Relaxed structures: CdS

The outermost plane of S on both faces of a (11-20) film of CdS was replaced by Se or Te. The film has 16 atoms in its cell. They relaxed, at the in-plane lattice that an earlier step gave it.

A (11-20) film of CdS, about 8 Å thick, relaxed in PBEsol (GPAW):
16
Lattice="6.721 0 0 0 7.1529 0 0 0 19.1773" pbc="T T F"
S 4.225 1.294 6.349
S 0.865 5.859 6.349
Cd 6.52 0.803 7.007
Cd 3.159 6.35 7.007
Cd 3.448 2.408 8.432
Cd 0.087 4.745 8.432
S 0.903 2.353 8.616
S 4.263 4.8 8.616
S 4.263 1.223 10.562
S 0.903 5.929 10.562
Cd 0.087 1.168 10.745
Cd 3.448 5.985 10.745
Cd 3.159 2.774 12.17
Cd 6.52 4.379 12.17
S 0.865 2.283 12.828
S 4.225 4.87 12.828

A (11-20) film of CdS, about 8 Å thick, with Se for the outermost S, relaxed in PBEsol (GPAW):
16
Lattice="6.721 0 0 0 7.1529 0 0 0 19.528" pbc="T T F"
Se 4.198 1.387 6.346
Se 0.838 5.766 6.346
Cd 6.567 0.836 7.13
Cd 3.207 6.317 7.13
Cd 3.435 2.426 8.598
Cd 0.074 4.727 8.598
S 0.895 2.335 8.814
S 4.255 4.818 8.814
S 4.255 1.241 10.714
S 0.895 5.912 10.714
Cd 0.074 1.15 10.929
Cd 3.435 6.003 10.929
Cd 3.207 2.741 12.398
Cd 6.567 4.412 12.398
Se 0.838 2.19 13.182
Se 4.198 4.963 13.182

A (11-20) film of CdS, about 8 Å thick, with Te for the outermost S, relaxed in PBEsol (GPAW):
16
Lattice="6.721 0 0 0 7.1529 0 0 0 19.528" pbc="T T F"
Te 4.168 1.544 6.106
Te 0.807 5.609 6.106
Cd 6.644 0.87 7.037
Cd 3.284 6.283 7.037
Cd 3.406 2.485 8.587
Cd 0.045 4.668 8.587
S 0.877 2.282 8.844
S 4.238 4.871 8.844
S 4.238 1.294 10.684
S 0.877 5.858 10.684
Cd 0.045 1.091 10.941
Cd 3.406 6.062 10.941
Cd 3.284 2.707 12.491
Cd 6.644 4.446 12.491
Te 0.807 2.033 13.422
Te 4.168 5.12 13.422
